Relaxed structures: FeSi

In FeSi, every Fe atom was replaced by Ru or Os. Each began in the structure of FeSi, and the atoms and the lattice relaxed within its symmetry.

FeSi (P213), relaxed in PBE+SOC (VASP):
{"group": "P2_13", "cell": {"a": 4.449}, "sites": [["Fe", "4a", 0.1364, 0.1364, 0.1364], ["Si", "4a", 0.1592, 0.3408, 0.6592]]}

OsSi (P213), relaxed in PBE+SOC (VASP):
{"group": "P2_13", "cell": {"a": 4.792}, "sites": [["Os", "4a", 0.1235, 0.1235, 0.1235], ["Si", "4a", 0.1642, 0.3358, 0.6642]]}

RuSi (P213), held on the lattice of FeSi, relaxed in PBE (GPAW):
{"group": "P2_13", "cell": {"a": 4.464}, "sites": [["Ru", "4a", 0.1417, 0.1417, 0.1417], ["Si", "4a", 0.1574, 0.3426, 0.6574]]}
